Relaxed structures: Si3C2Sn

Hydrostatic pressure was applied to Si3C2Sn. The atoms and the lattice relaxed at each pressure.

Si3C2Sn (P3m1), at 2 GPa, relaxed in rev-vdW-DF2 (VASP):
{"group": "P3m1", "cell": {"a": 3.07, "c": 10.584}, "sites": [["C", "1a", 0, 0, 0.4768], ["C", "1b", "1/3", "2/3", 0.7121], ["Si", "1b", "1/3", "2/3", 0.5309], ["Si", "1c", "2/3", "1/3", 0.7706], ["Si", "1c", "2/3", "1/3", 0.9984], ["Sn", "1a", 0, 0, 0.2611]]}

Si3C2Sn (P3m1), at 4 GPa, relaxed in rev-vdW-DF2 (VASP):
{"group": "P3m1", "cell": {"a": 3.056, "c": 10.486}, "sites": [["C", "1a", 0, 0, 0.4757], ["C", "1b", "1/3", "2/3", 0.7127], ["Si", "1b", "1/3", "2/3", 0.5304], ["Si", "1c", "2/3", "1/3", 0.0006], ["Si", "1c", "2/3", "1/3", 0.7717], ["Sn", "1a", 0, 0, 0.2589]]}

Si3C2Sn (P3m1), at 8 GPa, relaxed in rev-vdW-DF2 (VASP):
{"group": "P3m1", "cell": {"a": 3.029, "c": 10.351}, "sites": [["C", "1a", 0, 0, 0.4742], ["C", "1b", "1/3", "2/3", 0.7133], ["Si", "1b", "1/3", "2/3", 0.5299], ["Si", "1c", "2/3", "1/3", 0.0028], ["Si", "1c", "2/3", "1/3", 0.7731], ["Sn", "1a", 0, 0, 0.2566]]}
